Relaxed structures: HgZnTe2

A uniaxial stress strained HgZnTe2 along [001]. Positive strain is tensile. The atoms and the rest of the lattice relaxed, so that the only stress is the imposed one.

HgZnTe2 (P-4m2), -1.5% uniaxial strain along [001], relaxed in PBE (GPAW):
{"group": "P-4m2", "cell": {"a": 4.54, "c": 6.336}, "sites": [["Hg", "1a", 0, 0, 0], ["Te", "2g", 0, 0.5, 0.2722], ["Zn", "1c", 0.5, 0.5, 0.5]]}

HgZnTe2 (P-4m2), -3% uniaxial strain along [001], relaxed in PBE (GPAW):
{"group": "P-4m2", "cell": {"a": 4.566, "c": 6.239}, "sites": [["Hg", "1a", 0, 0, 0], ["Te", "2g", 0, 0.5, 0.2725], ["Zn", "1c", 0.5, 0.5, 0.5]]}

HgZnTe2 (P-4m2), -4.5% uniaxial strain along [001], relaxed in PBE (GPAW):
{"group": "P-4m2", "cell": {"a": 4.593, "c": 6.143}, "sites": [["Hg", "1a", 0, 0, 0], ["Te", "2g", 0, 0.5, 0.2728], ["Zn", "1c", 0.5, 0.5, 0.5]]}

HgZnTe2 (P-4m2), -4.5% uniaxial strain along [001], other dimensions held, relaxed in PBE (GPAW):
{"group": "P-4m2", "cell": {"a": 4.514, "c": 6.143}, "sites": [["Hg", "1a", 0, 0, 0], ["Te", "2g", 0, 0.5, 0.273], ["Zn", "1c", 0.5, 0.5, 0.5]]}
